Computed properties of Cr2PCl (P4mm)

This crystal was built from Mn2PCl (P4mm; itself made from FeS by substitution) by replacing Mn by Cr.

How was it computed?
VASP relaxed the cell in rev-vdW-DF2, with PBE PAW potentials (P, Cl, Cr_pv), a 500 eV cutoff, Gaussian smearing of 0.1 eV. That geometry also served for r2SCAN (VASP) and PBE (Quantum ESPRESSO).

Computing times, on virtual CPUs of a shared server
Method | k-points | One run
rev-vdW-DF2 (VASP) | 10×10×4 | not given
PBE (Quantum ESPRESSO) | 10×10×4 | 4.7 min on 6 CPUs
r2SCAN (VASP) | 10×10×4 | not given
One run is the wall time to compute the 8-atom cell from scratch, at fixed geometry with those k-points, plus any analysis of its bands, orbitals and charges, which differs between methods.

The cell's proportions changed by 26% as it relaxed. A machine-learned potential finds that this structure, once disturbed, distorts and gains at least 36 meV per atom. The formation energy's elemental references include orthorhombic P. The density of states is a broadened average over interpolated bands, and can be 20% or more from the value at the Fermi level itself. Bulk Cr2PCl was computed with one antiparallel order, which can lower its symmetry. At its relaxed geometry under rev-vdW-DF2, the parallel order ends within 15 meV per magnetic atom, so the true order is left open.

Where are the atoms?
The crystal is tetragonal, P4mm (No. 99), with a = 3.425 Å, c = 5.739 Å. Its sites are P 1a (0, 0, 0.723); Cl 1b (1/2, 1/2, 0.277); Cr 2c (0, 1/2, 0.000).

What does the calculation predict?
Property | Method and value
Formation energy (eV/atom) | rev-vdW-DF2 gives −0.093
Volume per atom (Å³) | rev-vdW-DF2 gives 16.83
Density of states within 0.4 eV of E_F (states/eV per atom) | rev-vdW-DF2 gives 0.78, r2SCAN gives 0.56, PBE gives 0.71

It has no band gap in rev-vdW-DF2, and the states at the Fermi level are mainly Cr d.